Relaxed structures: Ba4PI4Br

Biaxial strain was applied to Ba4PI4Br in the (100) plane. Positive strain is tensile. Indices refer to the conventional cell of the ordered crystal (C2/m). The atoms and the rest of the lattice relaxed, so that the only stress is the imposed one.

Ba4PI4Br (C2/m), relaxed in PBEsol:
{"group": "C2/m", "cell": {"a": 21.125, "b": 4.763, "c": 9.105, "beta": 105.83}, "sites": [["Ba", "4i", 0.0011, 0.5, 0.7595], ["Ba", "4i", 0.1566, 0, 0.1104], ["Br", "2c", 0, 0, 0.5], ["I", "4i", 0.1661, 0.5, 0.3759], ["I", "4i", 0.1709, 0.5, 0.8476], ["P", "2a", 0, 0, 0]]}

Ba4PI4Br (C2/m), -1.6% biaxial strain in the (100) plane, relaxed in r2SCAN:
{"group": "C2/m", "cell": {"a": 21.503, "b": 4.766, "c": 9.126, "beta": 104.28}, "sites": [["Ba", "4i", 0.0032, 0.5, 0.7602], ["Ba", "4i", 0.1552, 0, 0.1086], ["Br", "2c", 0, 0, 0.5], ["I", "4i", 0.1627, 0.5, 0.3765], ["I", "4i", 0.1721, 0.5, 0.843], ["P", "2a", 0, 0, 0]]}

Ba4PI4Br (C2/m), -1.6% biaxial strain in the (100) plane, relaxed in PBEsol:
{"group": "C2/m", "cell": {"a": 21.17, "b": 4.686, "c": 8.96, "beta": 105.41}, "sites": [["Ba", "4i", 0.0018, 0.5, 0.7587], ["Ba", "4i", 0.1566, 0, 0.1113], ["Br", "2c", 0, 0, 0.5], ["I", "4i", 0.1648, 0.5, 0.3824], ["I", "4i", 0.1714, 0.5, 0.8433], ["P", "2a", 0, 0, 0]]}

Ba4PI4Br (C2/m), -0.8% biaxial strain in the (100) plane, relaxed in r2SCAN:
{"group": "C2/m", "cell": {"a": 21.484, "b": 4.805, "c": 9.2, "beta": 104.83}, "sites": [["Ba", "4i", 0.0021, 0.5, 0.7603], ["Ba", "4i", 0.1555, 0, 0.1077], ["Br", "2c", 0, 0, 0.5], ["I", "4i", 0.1641, 0.5, 0.3734], ["I", "4i", 0.1714, 0.5, 0.844], ["P", "2a", 0, 0, 0]]}

Ba4PI4Br (C2/m), -0.8% biaxial strain in the (100) plane, relaxed in PBEsol:
{"group": "C2/m", "cell": {"a": 21.144, "b": 4.724, "c": 9.033, "beta": 105.47}, "sites": [["Ba", "4i", 0.002, 0.5, 0.7593], ["Ba", "4i", 0.1565, 0, 0.112], ["Br", "2c", 0, 0, 0.5], ["I", "4i", 0.1649, 0.5, 0.3802], ["I", "4i", 0.1715, 0.5, 0.8465], ["P", "2a", 0, 0, 0]]}

Ba4PI4Br (C2/m), +0.8% biaxial strain in the (100) plane, relaxed in r2SCAN:
{"group": "C2/m", "cell": {"a": 21.451, "b": 4.882, "c": 9.348, "beta": 105.57}, "sites": [["Ba", "4i", 0.0007, 0.5, 0.7608], ["Ba", "4i", 0.1557, 0, 0.1061], ["Br", "2c", 0, 0, 0.5], ["I", "4i", 0.1661, 0.5, 0.3667], ["I", "4i", 0.1705, 0.5, 0.8474], ["P", "2a", 0, 0, 0]]}

Ba4PI4Br (C2/m), +0.8% biaxial strain in the (100) plane, relaxed in PBEsol:
{"group": "C2/m", "cell": {"a": 21.113, "b": 4.801, "c": 9.179, "beta": 106.22}, "sites": [["Ba", "4i", 0.0006, 0.5, 0.7598], ["Ba", "4i", 0.1568, 0, 0.1103], ["Br", "2c", 0, 0, 0.5], ["I", "4i", 0.167, 0.5, 0.3731], ["I", "4i", 0.1706, 0.5, 0.8504], ["P", "2a", 0, 0, 0]]}

Ba4PI4Br (C2/m), +1.6% biaxial strain in the (100) plane, relaxed in r2SCAN:
{"group": "C2/m", "cell": {"a": 21.427, "b": 4.921, "c": 9.422, "beta": 105.88}, "sites": [["Ba", "4i", 0.0001, 0.5, 0.7611], ["Ba", "4i", 0.1558, 0, 0.105], ["Br", "2c", 0, 0, 0.5], ["I", "4i", 0.1671, 0.5, 0.363], ["I", "4i", 0.1701, 0.5, 0.849], ["P", "2a", 0, 0, 0]]}

Ba4PI4Br (C2/m), +1.6% biaxial strain in the (100) plane, relaxed in PBEsol:
{"group": "C2/m", "cell": {"a": 21.098, "b": 4.839, "c": 9.252, "beta": 106.58}, "sites": [["Ba", "4i", 0.0001, 0.5, 0.2398], ["Ba", "4i", 0.1569, 0, 0.1095], ["Br", "2c", 0, 0, 0.5], ["I", "4i", 0.168, 0.5, 0.3695], ["I", "4i", 0.1702, 0.5, 0.8526], ["P", "2a", 0, 0, 0]]}

Ba4PI4Br (C2/m), +1.6% biaxial strain in the (100) plane, other dimensions held, relaxed in r2SCAN:
{"group": "C2/m", "cell": {"a": 21.49, "b": 4.921, "c": 9.423, "beta": 105.42}, "sites": [["Ba", "4i", 0.001, 0.5, 0.7617], ["Ba", "4i", 0.1553, 0, 0.105], ["Br", "2c", 0, 0, 0.5], ["I", "4i", 0.1656, 0.5, 0.3624], ["I", "4i", 0.1706, 0.5, 0.8499], ["P", "2a", 0, 0, 0]]}

Ba4PI4Br (C2/m), +1.6% biaxial strain in the (100) plane, other dimensions held, relaxed in PBEsol:
{"group": "C2/m", "cell": {"a": 21.151, "b": 4.839, "c": 9.251, "beta": 106.07}, "sites": [["Ba", "4i", 0.0007, 0.5, 0.7607], ["Ba", "4i", 0.1563, 0, 0.1087], ["Br", "2c", 0, 0, 0.5], ["I", "4i", 0.1666, 0.5, 0.3682], ["I", "4i", 0.1707, 0.5, 0.8525], ["P", "2a", 0, 0, 0]]}
